Relaxed structures: HfTiAg2

In HfTiAg2, every Ag atom was replaced by Zn or Au. Each began in the structure of HfTiAg2, and the atoms and the lattice relaxed within its symmetry.

HfTiAg2 (P4mm), relaxed in LDA (VASP):
{"group": "P4mm", "cell": {"a": 3.291, "c": 6.296}, "sites": [["Ag", "1a", 0, 0, 0.4978], ["Ag", "1b", 0.5, 0.5, 0.7396], ["Hf", "1a", 0, 0, 0.9972], ["Ti", "1b", 0.5, 0.5, 0.2683]]}

HfTiAg2 (P4mm), relaxed in OFR2 (VASP):
{"group": "P4mm", "cell": {"a": 3.323, "c": 6.401}, "sites": [["Ag", "1a", 0, 0, 0.4987], ["Ag", "1b", 0.5, 0.5, 0.7396], ["Hf", "1a", 0, 0, 0.9967], ["Ti", "1b", 0.5, 0.5, 0.2679]]}

HfTiAg2 (P4mm), relaxed in r2SCAN+SOC (our DFT code):
{"group": "P4mm", "cell": {"a": 3.342, "c": 6.471}, "sites": [["Ag", "1a", 0, 0, 0.4983], ["Ag", "1b", 0.5, 0.5, 0.7395], ["Hf", "1a", 0, 0, 0.9977], ["Ti", "1b", 0.5, 0.5, 0.2675]]}

HfTiAg2 (P4mm), relaxed in HSE06 (our DFT code):
{"group": "P4mm", "cell": {"a": 3.348, "c": 6.514}, "sites": [["Ag", "1a", 0, 0, 0.4983], ["Ag", "1b", 0.5, 0.5, 0.7388], ["Hf", "1a", 0, 0, 0.999], ["Ti", "1b", 0.5, 0.5, 0.2669]]}

HfTiZn2 (P4mm), relaxed in r2SCAN (our DFT code):
{"group": "P4mm", "cell": {"a": 2.982, "c": 7.532}, "sites": [["Hf", "1a", 0, 0, 0.9941], ["Ti", "1b", 0.5, 0.5, 0.2727], ["Zn", "1a", 0, 0, 0.5164], ["Zn", "1b", 0.5, 0.5, 0.7197]]}

HfTiZn2 (P4mm), relaxed in PBEsol (our DFT code):
{"group": "P4mm", "cell": {"a": 2.931, "c": 7.613}, "sites": [["Hf", "1a", 0, 0, 0.9933], ["Ti", "1b", 0.5, 0.5, 0.2717], ["Zn", "1a", 0, 0, 0.5154], ["Zn", "1b", 0.5, 0.5, 0.7225]]}

HfTiZn2 (P4mm), relaxed in LDA (VASP):
{"group": "P4mm", "cell": {"a": 2.886, "c": 7.574}, "sites": [["Hf", "1a", 0, 0, 0.9927], ["Ti", "1b", 0.5, 0.5, 0.2721], ["Zn", "1a", 0, 0, 0.5156], ["Zn", "1b", 0.5, 0.5, 0.7225]]}

HfTiZn2 (P4mm), relaxed in OFR2 (VASP):
{"group": "P4mm", "cell": {"a": 2.952, "c": 7.538}, "sites": [["Hf", "1a", 0, 0, 0.9933], ["Ti", "1b", 0.5, 0.5, 0.2723], ["Zn", "1a", 0, 0, 0.516], ["Zn", "1b", 0.5, 0.5, 0.7214]]}

HfTiZn2 (P4mm), relaxed in r2SCAN+SOC (our DFT code):
{"group": "P4mm", "cell": {"a": 2.991, "c": 7.482}, "sites": [["Hf", "1a", 0, 0, 0.9944], ["Ti", "1b", 0.5, 0.5, 0.2727], ["Zn", "1a", 0, 0, 0.5167], ["Zn", "1b", 0.5, 0.5, 0.7191]]}

HfTiZn2 (P4mm), relaxed in HSE06 (our DFT code):
{"group": "P4mm", "cell": {"a": 3.031, "c": 7.467}, "sites": [["Hf", "1a", 0, 0, 0.9992], ["Ti", "1b", 0.5, 0.5, 0.2703], ["Zn", "1a", 0, 0, 0.5152], ["Zn", "1b", 0.5, 0.5, 0.7182]]}

HfTiAu2 (P4mm), relaxed in LDA (VASP):
{"group": "P4mm", "cell": {"a": 3.366, "c": 6.071}, "sites": [["Au", "1a", 0, 0, 0.4864], ["Au", "1b", 0.5, 0.5, 0.752], ["Hf", "1a", 0, 0, 0.9905], ["Ti", "1b", 0.5, 0.5, 0.274]]}

HfTiAu2 (P4mm), relaxed in OFR2 (VASP):
{"group": "P4mm", "cell": {"a": 3.394, "c": 6.146}, "sites": [["Au", "1a", 0, 0, 0.487], ["Au", "1b", 0.5, 0.5, 0.7522], ["Hf", "1a", 0, 0, 0.989], ["Ti", "1b", 0.5, 0.5, 0.2747]]}

HfTiAu2 (P4mm), relaxed in r2SCAN+SOC (our DFT code):
{"group": "P4mm", "cell": {"a": 3.411, "c": 6.173}, "sites": [["Au", "1a", 0, 0, 0.4868], ["Au", "1b", 0.5, 0.5, 0.7518], ["Hf", "1a", 0, 0, 0.9886], ["Ti", "1b", 0.5, 0.5, 0.2757]]}

HfTiAu2 (P4mm), relaxed in HSE06 (our DFT code):
{"group": "P4mm", "cell": {"a": 3.395, "c": 6.267}, "sites": [["Au", "1a", 0, 0, 0.4879], ["Au", "1b", 0.5, 0.5, 0.7495], ["Hf", "1a", 0, 0, 0.9911], ["Ti", "1b", 0.5, 0.5, 0.2744]]}

HfTiZn2 (P4mm), held on the lattice of HfTiAg2, relaxed in r2SCAN (our DFT code):
{"group": "P4mm", "cell": {"a": 3.345, "c": 6.468}, "sites": [["Hf", "1a", 0, 0, 0.9993], ["Ti", "1b", 0.5, 0.5, 0.2695], ["Zn", "1a", 0, 0, 0.5144], ["Zn", "1b", 0.5, 0.5, 0.7197]]}

HfTiZn2 (P4mm), held on the lattice of HfTiAg2, relaxed in PBEsol (our DFT code):
{"group": "P4mm", "cell": {"a": 3.323, "c": 6.385}, "sites": [["Hf", "1a", 0, 0, 0.9993], ["Ti", "1b", 0.5, 0.5, 0.2698], ["Zn", "1a", 0, 0, 0.5123], ["Zn", "1b", 0.5, 0.5, 0.7215]]}

HfTiZn2 (P4mm), held on the lattice of HfTiAg2, relaxed in LDA (VASP):
{"group": "P4mm", "cell": {"a": 3.291, "c": 6.296}, "sites": [["Hf", "1a", 0, 0, 0.9986], ["Ti", "1b", 0.5, 0.5, 0.2703], ["Zn", "1a", 0, 0, 0.5122], ["Zn", "1b", 0.5, 0.5, 0.7217]]}

HfTiZn2 (P4mm), held on the lattice of HfTiAg2, relaxed in OFR2 (VASP):
{"group": "P4mm", "cell": {"a": 3.323, "c": 6.401}, "sites": [["Hf", "1a", 0, 0, 0.9982], ["Ti", "1b", 0.5, 0.5, 0.2699], ["Zn", "1a", 0, 0, 0.514], ["Zn", "1b", 0.5, 0.5, 0.7208]]}

HfTiZn2 (P4mm), held on the lattice of HfTiAg2, relaxed in r2SCAN+SOC (our DFT code):
{"group": "P4mm", "cell": {"a": 3.341, "c": 6.471}, "sites": [["Hf", "1a", 0, 0, 0.9991], ["Ti", "1b", 0.5, 0.5, 0.2692], ["Zn", "1a", 0, 0, 0.5149], ["Zn", "1b", 0.5, 0.5, 0.7197]]}

HfTiZn2 (P4mm), held on the lattice of HfTiAg2, relaxed in HSE06 (our DFT code):
{"group": "P4mm", "cell": {"a": 3.348, "c": 6.512}, "sites": [["Hf", "1a", 0, 0, 0.0034], ["Ti", "1b", 0.5, 0.5, 0.267], ["Zn", "1a", 0, 0, 0.5148], ["Zn", "1b", 0.5, 0.5, 0.7177]]}
